Relaxed structures: SnS2

The amount of Cu in SnS2 was varied, by putting it in place of one Sn atom in cells of 48 and 12 atoms. In each cell the atoms and the lattice relaxed.

SnS2 (Fd-3m), relaxed in MS2 (GPAW):
{"group": "Fd-3m", "origin": 2, "cell": {"a": 10.399}, "sites": [["S", "32e", 0.003, 0.003, 0.247], ["Sn", "16c", 0, 0, 0]]}

Cu substituting for Sn in SnS2 (Fd-3m), 6.25% Cu, spin-polarized, relaxed in r2SCAN (our DFT code):
{"group": "R-3m", "cell": {"a": 14.723, "c": 17.915}, "sites": [["Cu", "3a", 0, 0, 0], ["S", "6c", 0, 0, 0.2463], ["S", "18h", 0.0013, 0.5007, 0.2483], ["S", "18h", 0.0772, 0.1544, 0.9223], ["S", "18h", 0.085, 0.1701, 0.4171], ["S", "36i", 0.0032, 0.251, 0.2482], ["Sn", "9e", 0, 0.5, 0], ["Sn", "18g", 0, 0.2499, 0.5], ["Sn", "18h", 0.0829, 0.1657, 0.1639]]}

Cu substituting for Sn in SnS2 (Fd-3m), 6.25% Cu, spin-polarized, relaxed in PBEsol (our DFT code):
{"group": "R-3m", "cell": {"a": 14.613, "c": 17.755}, "sites": [["Cu", "3a", 0, 0, 0], ["S", "6c", 0, 0, 0.2474], ["S", "18h", 0.0016, 0.5008, 0.2499], ["S", "18h", 0.0776, 0.1552, 0.9238], ["S", "18h", 0.084, 0.1681, 0.4165], ["S", "36i", 0.0014, 0.25, 0.2485], ["Sn", "9e", 0, 0.5, 0], ["Sn", "18g", 0, 0.2497, 0.5], ["Sn", "18h", 0.0829, 0.1657, 0.1635]]}

Cu substituting for Sn in SnS2 (Fd-3m), 25% Cu, relaxed in r2SCAN (our DFT code):
{"group": "R-3m", "cell": {"a": 7.302, "c": 17.366}, "sites": [["Cu", "3b", 0, 0, 0.5], ["S", "6c", 0, 0, 0.2494], ["S", "18h", 0.0192, 0.5096, 0.2453], ["Sn", "9e", 0, 0.5, 0]]}

Cu substituting for Sn in SnS2 (Fd-3m), 25% Cu, relaxed in PBEsol (our DFT code):
{"group": "R-3m", "cell": {"a": 7.245, "c": 17.117}, "sites": [["Cu", "3b", 0, 0, 0.5], ["S", "6c", 0, 0, 0.2473], ["S", "18h", 0.0168, 0.5084, 0.2436], ["Sn", "9e", 0, 0.5, 0]]}

Cu substituting for Sn in SnS2 (Fd-3m), 25% Cu, relaxed in MS2 (GPAW):
{"group": "R-3m", "cell": {"a": 7.278, "c": 17.327}, "sites": [["Cu", "3b", 0, 0, 0.5], ["S", "6c", 0, 0, 0.2495], ["S", "18h", 0.0191, 0.5095, 0.2453], ["Sn", "9e", 0, 0.5, 0]]}

Cu substituting for Sn in SnS2 (Fd-3m), 25% Cu, relaxed in LDA (CP2K):
{"group": "R-3m", "cell": {"a": 7.153, "c": 16.93}, "sites": [["Cu", "3b", 0, 0, 0.5], ["S", "6c", 0, 0, 0.2464], ["S", "18h", 0.0134, 0.5067, 0.2437], ["Sn", "9e", 0, 0.5, 0]]}
